Computed properties of RuCoAl4 (R-3m)

This crystal was derived from RuCoSi4 (R-3m; itself made from CoSi2 by substitution) by replacing Si by Al.

Method
We optimised the atoms and lattice with plane-wave PBE in VASP, keeping the symmetry. For comparison we relaxed it with the machine-learned potential MACE-MPA-0.

Computing times, on virtual CPUs of a shared server
Method | k-points | One run
PBE (VASP) | 11×11×11 | 2.7 min on 1 CPU
r2SCAN+rVV10 (VASP) | 11×11×11 | 5.1 min on 4 CPUs
MACE-MPA-0 | n/a | under 1 s on 1 CPU
One run is the wall time to compute the 6-atom cell from scratch, at fixed geometry with those k-points, plus any analysis of its bands, orbitals and charges, which differs between methods.

The density of states is a broadened average over interpolated bands, and can be 20% or more from the value at the Fermi level itself. The properties listed below are for a state with no moment on Co.

Structure
The crystal is trigonal (R-3m). Its primitive cell in POSCAR format:
RuCoAl4
1.0
-4.0709 0 0
2.0355 -3.5255 0
2.0355 1.1752 6.6702
Al Co Ru
4 1 1
Direct
0.256 0.128 0.384
0.7569 0.3784 0.1353
0.2431 0.6216 0.8647
0.744 0.872 0.616
0 0.5 0.5
0 0 0

Properties
Method | Formation energy (eV/atom) | Volume per atom (Å³) | Bulk modulus (GPa) | Density of states at E_F (states/eV per atom)
PBE | −0.308 | 15.96 | n/a | 0.52
MACE-MPA-0 | −0.313 | 15.89 | 112 | n/a

It has no band gap in PBE, and the states at the Fermi level are mainly Co d and Ru d.

Stability
At 0 K, MACE-MPA-0 finds it unstable, with imaginary vibration in a supercell of 24 atoms (down to 37i cm⁻¹).